Trigonal Sr3Al2SnO9 from first principles

The starting structure is a calculated one from the Alexandria database (agm004672513).

Method
We optimised the atoms and lattice with plane-wave r2SCAN in our DFT code, keeping the symmetry. For comparison we relaxed it with PBEsol (our DFT code), the machine-learned potential SevenNet-0 and the hybrid HSE06 (our DFT code).

Computing times, on virtual CPUs of a shared AMD EPYC server
Method | k-points | One run
r2SCAN (our DFT code) | 7×7×5 | 42 s on 1 CPU
r2SCAN (VASP) | 7×7×5 | not given
PBEsol (our DFT code) | 7×7×5 | 25 s on 1 CPU
OFR2 (VASP) | 7×7×5 | not given
r2SCAN+D3(BJ) (our DFT code) | 7×7×5 | 19 s on 1 CPU
HSE06 (our DFT code) | 7×7×5 | 44 s on 6 CPUs
HISS (our DFT code) | 7×7×5 | 62 s on 6 CPUs
SevenNet-0 | n/a | under 1 s on 1 CPU
One run is the wall time to compute the 15-atom cell from scratch, at fixed geometry with those k-points, plus any analysis of its bands, orbitals and charges, which differs between methods.

HSE06 tends to make a metal's bands too wide and its moments too large, so a GGA is often nearer to measurement. The density of states is a broadened average over interpolated bands, and can be 20% or more from the value at the Fermi level itself. A review of the runs doubts the density of states, as the average over energy may be far from the value at the Fermi level itself, and can even change the other way.

Properties
Property | r2SCAN | PBEsol | SevenNet-0 | HSE06
Formation energy (eV/atom) | −2.706 | −2.551 | −2.501 | −2.409
Bulk modulus (GPa) | n/a | 158 | 149 | 164
Density of states within 0.4 eV of E_F (states/eV per atom) | 0.58 | 0.59 | n/a | 0.43
Shear modulus (GPa) | n/a | 86 | 59 | 86

Stability
At 0 K, PBEsol finds no imaginary vibration at the zone centre.

Structure
The crystal is trigonal, P-3m1 (No. 164), with a = 5.493 Å, c = 6.746 Å. Its sites are O 3e (0, 1/2, 0), 6i (0.1726, 0.3452, 0.324); Al 2d (1/3, 2/3, 0.159); Sr 1a (0, 0, 0), 2d (2/3, 1/3, 0.326); Sn 1b (0, 0, 1/2).